Relaxed structures: InGa3Se4

In InGa3Se4, one Ga atom in 12 (site 2 of 3) was replaced by Si, Ge or Pb. All runs used one cell of 32 atoms, in which the atoms and the lattice relaxed.

InGa3Se4 (P3m1), relaxed in PBE+D3(BJ) (GPAW):
{"group": "P3m1", "cell": {"a": 3.833, "c": 16.285}, "sites": [["Ga", "1b", "1/3", "2/3", 0.8349], ["Ga", "1c", "2/3", "1/3", 0.1736], ["Ga", "1c", "2/3", "1/3", 0.3241], ["In", "1b", "1/3", "2/3", 0.6745], ["Se", "1b", "1/3", "2/3", 0.1023], ["Se", "1b", "1/3", "2/3", 0.3952], ["Se", "1c", "2/3", "1/3", 0.589], ["Se", "1c", "2/3", "1/3", 0.9064]]}

Si substituting for Ga (site 2 of 3) in InGa3Se4 (P3m1), 1 in 12, relaxed in PBE+D3(BJ) (GPAW):
{"group": "P3m1", "cell": {"a": 7.682, "c": 16.104}, "sites": [["Ga", "1a", 0, 0, 0.8244], ["Ga", "1b", "1/3", "2/3", 0.1646], ["Ga", "3d", 0.0058, 0.5029, 0.8276], ["Ga", "3d", 0.0116, 0.5058, 0.6753], ["Ga", "3d", 0.3333, 0.1667, 0.1642], ["In", "1b", "1/3", "2/3", 0.3275], ["In", "3d", 0.3334, 0.1667, 0.3267], ["Se", "1a", 0, 0, 0.0924], ["Se", "1a", 0, 0, 0.4132], ["Se", "1b", "1/3", "2/3", 0.5969], ["Se", "1b", "1/3", "2/3", 0.903], ["Se", "3d", 0, 0.5, 0.0922], ["Se", "3d", 0.3219, 0.1609, 0.6061], ["Se", "3d", 0.3312, 0.1656, 0.8963], ["Se", "3d", 0.5005, 0.001, 0.414], ["Si", "1a", 0, 0, 0.6708]]}

Ge substituting for Ga (site 2 of 3) in InGa3Se4 (P3m1), 1 in 12, spin-polarized, relaxed in PBE+D3(BJ) (GPAW):
{"group": "P3m1", "cell": {"a": 7.705, "c": 16.201}, "sites": [["Ga", "1a", 0, 0, 0.8293], ["Ga", "1b", "1/3", "2/3", 0.1643], ["Ga", "3d", 0.0009, 0.5004, 0.8276], ["Ga", "3d", 0.0025, 0.5012, 0.6762], ["Ga", "3d", 0.3334, 0.1667, 0.1646], ["Ge", "1a", 0, 0, 0.6701], ["In", "1b", "1/3", "2/3", 0.3259], ["In", "3d", 0.334, 0.167, 0.3262], ["Se", "1a", 0, 0, 0.0936], ["Se", "1a", 0, 0, 0.4113], ["Se", "1b", "1/3", "2/3", 0.6037], ["Se", "1b", "1/3", "2/3", 0.8987], ["Se", "3d", 0.0004, 0.5002, 0.4118], ["Se", "3d", 0.3352, 0.1676, 0.8986], ["Se", "3d", 0.3431, 0.1716, 0.6027], ["Se", "3d", 0.5002, 0.0003, 0.0932]]}

Pb substituting for Ga (site 2 of 3) in InGa3Se4 (P3m1), 1 in 12, spin-polarized, relaxed in PBE+D3(BJ) (GPAW):
{"group": "P3m1", "cell": {"a": 7.754, "c": 16.279}, "sites": [["Ga", "1a", 0, 0, 0.8519], ["Ga", "1b", "1/3", "2/3", 0.1643], ["Ga", "3d", 0.3339, 0.1669, 0.1642], ["Ga", "3d", 0.501, 0.0019, 0.8258], ["Ga", "3d", 0.5026, 0.0052, 0.6736], ["In", "1b", "1/3", "2/3", 0.3248], ["In", "3d", 0.3338, 0.1669, 0.3252], ["Pb", "1a", 0, 0, 0.6794], ["Se", "1a", 0, 0, 0.0942], ["Se", "1a", 0, 0, 0.4093], ["Se", "1b", "1/3", "2/3", 0.6073], ["Se", "1b", "1/3", "2/3", 0.894], ["Se", "3d", 0.0003, 0.5002, 0.0939], ["Se", "3d", 0.0008, 0.5004, 0.4094], ["Se", "3d", 0.3499, 0.175, 0.9034], ["Se", "3d", 0.3576, 0.1788, 0.5962]]}
